Computed properties of TaSe2H (R3m)

This crystal was derived from TaS2H (R3m) by replacing S by Se.

Structure relaxed by HSE06+D3 in the program VASP. Also run on that structure: G0W0@HSE06 (VASP). Relaxed separately: r2SCAN+D3(BJ) (our DFT code).

Computing times, on virtual CPUs of a shared AMD EPYC server
Method | k-points | One run
HSE06+D3 (VASP) | 4×4×4 | not given
r2SCAN+D3(BJ) (our DFT code) | 10×10×10 | 50 s on 1 CPU
SCAN+rVV10 (VASP) | 10×10×10 | not given
SCAN (GPAW) | 10×10×10 | not given
DSH (VASP) | 6×6×6 | not given
G0W0@HSE06 (VASP) | 5×5×5 | not given
RPA@r2SCAN (VASP) | n/a | not given
One run is the wall time to compute the 4-atom cell from scratch, at fixed geometry with those k-points, plus any analysis of its bands, orbitals and charges, which differs between methods. One run of DSH (VASP) leaves out the run for its permittivity. Semilocal runs correct the energies, forces and stresses of HSE06+D3 (VASP) for a coarse k-mesh, and a single run's time leaves them out. The RPA's time for a cell covers about twenty starts of its program, on the primitive cell and several k-meshes, which count as one run.

The G0W0@HSE06 k-mesh misses a band edge, which was reached by a step of 0.13 eV along the r2SCAN+D3(BJ) bands. HSE06+D3 (VASP): In tests on layered crystals, this functional mostly had a layer's own lattice within 1%, but put the layers 2 to 3% too far apart. The HSE06+D3 k-mesh is coarse, which can put its gap about 0.1 eV off.

The crystal is trigonal (R3m). Its primitive cell in extended XYZ format, in Å:
4
Lattice="1.6993 2.9433 0 -1.6993 2.9433 0 0 -1.9622 6.7479" pbc="T T T"
H 0 3.924 0.002
Se 0 1.962 1.737
Se 0 0 5.01
Ta 0 3.924 6.746

Property | Method and value
Band gap (eV) | HSE06+D3 gives 2.36, G0W0@HSE06 gives 2.69, r2SCAN+D3(BJ) gives 1.87
Formation energy (eV/atom) | r2SCAN+D3(BJ) gives −0.859
Volume per atom (Å³) | HSE06+D3 gives 16.87, r2SCAN+D3(BJ) gives 16.85
Harmonic-mean electron mass (m_e) | r2SCAN+D3(BJ) gives 0.566
Harmonic-mean hole mass (m_e) | r2SCAN+D3(BJ) gives 0.93
Highest TO phonon at Γ (cm⁻¹) | HSE06+D3 gives 1336, r2SCAN+D3(BJ) gives 1273

In HSE06+D3 the gap is indirect. LDA in our DFT code disagrees on the harmonic-mean hole mass, giving 1.29 m_e. rVV10 in the program VASP disagrees on the harmonic-mean hole mass, giving 1.28 m_e. QSGW in the program VASP has no result, as its cycles of GW didn't settle.

At 0 K, HSE06+D3 finds no imaginary vibration at the zone centre. The RPA's numerical error is about 5 meV per atom in a crystal with a clear gap and 15 in one without, or at times three times that, so it doesn't resolve smaller differences. In RPA@r2SCAN (VASP), at the HSE06+D3 geometry, this crystal's formation energy from the elements is −0.820 eV/atom.